Crystal record: MnFeCo2Ni4 (Pmm2)

The starting structure is that of Ni3Fe (Pm-3m), with 1/2 of the Fe replaced by Mn and 1/3 of the Ni replaced by Co in one ordered arrangement.

Method
Structure relaxed by PBE in our DFT code. Also run on that structure: r2SCAN (our DFT code) and all-electron LDA (FLEUR). Relaxed separately: the machine-learned potential MACE-MPA-0.

Computing times, on virtual CPUs of a shared Intel Xeon (Granite Rapids) server
Method | k-points | One run
PBE (our DFT code) | 10×7×7 | 2.4 min on 8 CPUs
LDA (FLEUR) | 10×7×7 | not given
r2SCAN (our DFT code) | 10×7×7 | 4.2 min on 6 CPUs
MACE-MPA-0 | n/a | 1 s on 1 CPU
One run is the wall time to compute the 8-atom cell from scratch, at fixed geometry with those k-points, plus any analysis of its bands, orbitals and charges, which differs between methods.

The density of states is a broadened average over interpolated bands, and can be 20% or more from the value at the Fermi level itself. The formation energy's elemental references include antiferromagnetic fcc Mn. Bulk MnFeCo2Ni4 was computed with parallel spins. At its relaxed geometry under PBE, the lower of two antiparallel starts ends about 40 meV per magnetic atom higher, and no other order was tried.

Structure
data_MnFeCo2Ni4
_symmetry_space_group_name_H-M 'Pmm2'
_symmetry_Int_Tables_number 25
_cell_length_a 3.574
_cell_length_b 4.997
_cell_length_c 5.026
_cell_angle_alpha 90
_cell_angle_beta 90
_cell_angle_gamma 90
loop_
_atom_site_label
_atom_site_fract_x
_atom_site_fract_y
_atom_site_fract_z
Mn1 0 0.5 0.4984
Fe1 0 0 0.006
Co1 0.5 0.247 0.2457
Ni1 0.5 0.2485 0.7507
Ni2 0 0 0.5033
Ni3 0 0.5 0.9995

Properties
Property | Method and value
Formation energy (eV/atom) | PBE gives −0.051, MACE-MPA-0 gives −0.064
Spin moment per atom (μB) | PBE gives 1.42, r2SCAN gives 1.61, LDA gives 1.30
Volume per atom (Å³) | PBE gives 11.22, MACE-MPA-0 gives 11.32
Bulk modulus (GPa) | MACE-MPA-0 gives 182
Density of states at E_F (states/eV per atom) | PBE gives 0.96, r2SCAN gives 0.68, LDA gives 1.16

It has no band gap in PBE, and the states at the Fermi level are mainly Ni d and Co d.

Stability
At 0 K, MACE-MPA-0 finds no imaginary vibration in a supercell of 64 atoms.